Relaxed structures: SmRh

One point defect at a time was put into SmRh: Rh vacancy; Sm-on-Rh antisite. The perfect cell has 32 atoms. Its lattice was held, and the atoms relaxed.

A neutral Rh vacancy in SmRh (Pm-3m), 32-atom cell, spin-polarized, relaxed in PBEsol:
{"group": "Fm-3m", "cell": {"a": 13.669}, "sites": [["Rh", "4a", 0, 0, 0], ["Rh", "8c", 0.25, 0.25, 0.25], ["Rh", "24d", 0, 0.25, 0.25], ["Rh", "24e", 0, 0, 0.2474], ["Sm", "32f", 0.1246, 0.1246, 0.3754], ["Sm", "32f", 0.125, 0.125, 0.125]]}
